Orthorhombic Mg2Au3Zn3 from first principles

Mg2Au3Zn3 was built from Mg2Ir3Zn3 (Amm2) by replacing Ir by Au.

The geometry is from r2SCAN (our DFT code, 500 eV cutoff) under symmetry constraints. Values from PBEsol (our DFT code) and the machine-learned potential PET-MAD-S 1.6 follow a separate relaxation.

Computing times, on virtual CPUs of a shared AMD EPYC server
Method | k-points | One run
r2SCAN (our DFT code) | 13×6×6 | 3 min on 1 CPU
PBEsol (our DFT code) | 13×6×6 | 1.6 min on 1 CPU
r2SCAN+SOC (our DFT code) | 13×6×6 | 3.5 min on 6 CPUs
HSE06 (our DFT code) | 11×5×5 | 2 min on 6 CPUs
PET-MAD-S 1.6 | n/a | under 1 s on 1 CPU
One run is the wall time to compute the 8-atom cell from scratch, at fixed geometry with those k-points, plus any analysis of its bands, orbitals and charges, which differs between methods.

The density of states is a broadened average over interpolated bands, and can be 20% or more from the value at the Fermi level itself.

The crystal is orthorhombic (Amm2). Its primitive cell in fractional coordinates:
a, b, c = 2.917, 7.233, 7.233 Å; α, β, γ = 119.06°, 90°, 90°
Mg 0 0.126 0.8736
Mg 0 0.8736 0.126
Zn 0 0.6189 0.6189
Zn 0 0.5415 0.2113
Zn 0 0.2113 0.5415
Au 0.5 0.2461 0.2461
Au 0.5 0.8722 0.5033
Au 0.5 0.5033 0.8722

Property | Method and value
Formation energy (eV/atom) | r2SCAN gives −0.298, PBEsol gives −0.303, PET-MAD-S 1.6 gives −0.313
Volume per atom (Å³) | r2SCAN gives 16.67, PBEsol gives 16.43, PET-MAD-S 1.6 gives 16.78
Bulk modulus (GPa) | PBEsol gives 105, PET-MAD-S 1.6 gives 85
Density of states at E_F (states/eV per atom) | r2SCAN gives 0.22, PBEsol gives 0.23
Highest phonon at Γ (cm⁻¹) | PBEsol gives 300, PET-MAD-S 1.6 gives 305

It has no band gap in r2SCAN. It has none in HSE06 either. VdW-DF2 in the program VASP has no result, as its relaxation didn't settle in 14 steps.

At 0 K, PET-MAD-S 1.6 finds no imaginary vibration in a supercell of 32 atoms.